Relaxed structures: Mo6IrPt

One point defect at a time was put into Mo6IrPt: Mo vacancy; Ir vacancy; Mo-on-Ir antisite. The perfect cell has 32 atoms. Its lattice was held, and the atoms relaxed.

A neutral Mo vacancy in Mo6IrPt (Pm-3), 32-atom cell, relaxed in PBEsol (VASP):
{"group": "Imm2", "cell": {"a": 9.902, "b": 9.902, "c": 9.902}, "sites": [["Ir", "4c", 0.2458, 0.5, 0.7421], ["Ir", "4c", 0.2482, 0, 0.7519], ["Mo", "2a", 0, 0, 0.1253], ["Mo", "2a", 0, 0, 0.3733], ["Mo", "2a", 0, 0, 0.6266], ["Mo", "2a", 0, 0, 0.8738], ["Mo", "2b", 0, 0.5, 0.1258], ["Mo", "2b", 0, 0.5, 0.3858], ["Mo", "2b", 0, 0.5, 0.8577], ["Mo", "8e", 0.1244, 0.2527, 0.2516], ["Mo", "8e", 0.1257, 0.2516, 0.7485], ["Mo", "8e", 0.2488, 0.3763, 0.5038], ["Mo", "8e", 0.2499, 0.3771, 0.9982], ["Pt", "4d", 0, 0.2496, 0.9972], ["Pt", "4d", 0, 0.2537, 0.5073]]}

A neutral Ir vacancy in Mo6IrPt (Pm-3), 32-atom cell, relaxed in PBEsol (VASP):
{"group": "Im-3", "cell": {"a": 9.902}, "sites": [["Ir", "6b", 0, 0, 0.5], ["Mo", "24g", 0, 0.1216, 0.244], ["Mo", "24g", 0, 0.3753, 0.2523], ["Pt", "8c", 0.25, 0.25, 0.25]]}

A neutral Mo-on-Ir antisite in Mo6IrPt (Pm-3), 32-atom cell, relaxed in PBEsol (VASP):
{"group": "Im-3", "cell": {"a": 9.902}, "sites": [["Ir", "6b", 0, 0, 0.5], ["Mo", "2a", 0, 0, 0], ["Mo", "24g", 0, 0.1235, 0.2512], ["Mo", "24g", 0, 0.3756, 0.2504], ["Pt", "8c", 0.25, 0.25, 0.25]]}
